Crystal record: Ta2MoPt (P4/mmm)

Ta2MoPt was modelled from Nb2MoPt (P4/mmm) by replacing Nb by Ta.

Method
Structure relaxed by r2SCAN in our DFT code. Also run on that structure: RPA@r2SCAN (VASP). Relaxed separately: the hybrid HSE06 (our DFT code) and PBEsol (our DFT code).

Computing times, on virtual CPUs of a shared AMD EPYC server
Method | k-points | One run
r2SCAN (our DFT code) | 11×11×6 | 33 s on 1 CPU
r2SCAN (GPAW) | 11×11×6 | not given
PBEsol (our DFT code) | 11×11×6 | 24 s on 1 CPU
r2SCAN+SOC (our DFT code) | 11×11×6 | 54 s on 1 CPU
HSE06 (our DFT code) | 9×9×5 | 48 s on 2 CPUs
RPA@r2SCAN (VASP) | n/a | not given
PBEsol+DMFT (w2dynamics) | 16×16×8 | not given
One run is the wall time to compute the 4-atom cell from scratch, at fixed geometry with those k-points, plus any analysis of its bands, orbitals and charges, which differs between methods. The RPA's time for a cell covers about twenty starts of its program, on the primitive cell and several k-meshes, which count as one run. DMFT's k-points and times are for primitive cells, which can have fewer atoms, and one run covers its bands and all the iterations of its loop.

A machine-learned potential finds that this structure, once disturbed, distorts and gains at least 6 meV per atom. The RPA's numerical error is about 5 meV per atom in a crystal with a clear gap and 15 in one without, or at times three times that, so it doesn't resolve smaller differences. The Fermi velocity is from interpolated bands, which at times puts it 10 to 20% too low. HSE06 tends to make a metal's bands too wide and its moments too large, so a GGA is often nearer to measurement. The density of states is a broadened average over interpolated bands, and can be 20% or more from the value at the Fermi level itself.

Structure
The crystal is tetragonal (P4/mmm). Its primitive cell in fractional coordinates:
a, b, c = 3.277, 3.277, 6.201 Å; α, β, γ = 90°, 90°, 90°
Ta 0 0 0.2427
Ta 0 0 0.7573
Mo 0.5 0.5 0
Pt 0.5 0.5 0.5

Properties
Formation energy (eV/atom): r2SCAN gives −0.402, HSE06 gives −0.457, PBEsol gives −0.368, RPA@r2SCAN gives −0.378
Volume per atom (Å³): r2SCAN gives 16.64, HSE06 gives 16.59, PBEsol gives 16.36
Density of states at E_F (states/eV per atom): r2SCAN gives 0.80, HSE06 gives 0.71, PBEsol gives 0.83
Highest phonon at Γ (cm⁻¹): HSE06 gives 245, PBEsol gives 233
Mean Fermi velocity (10⁵ m/s): r2SCAN gives 4.2, HSE06 gives 4.4, PBEsol gives 4.2

It has no band gap in r2SCAN. It has none in HSE06 either. Dynamical mean-field theory (PBEsol+DMFT in w2dynamics; U = 3.2 eV and J = 0.53 eV on Mo d) describes the paramagnet at 600 K. Such results depend on U and J. The paramagnet is a Fermi liquid. It has a mass enhancement of 1.0 and no large unscreened d moment.

Stability
At 0 K, PBEsol finds no imaginary vibration at the zone centre, though the machine-learned potential MACE-MPA-0 finds it unstable, with imaginary vibration in a supercell of 16 atoms (down to 86i cm⁻¹).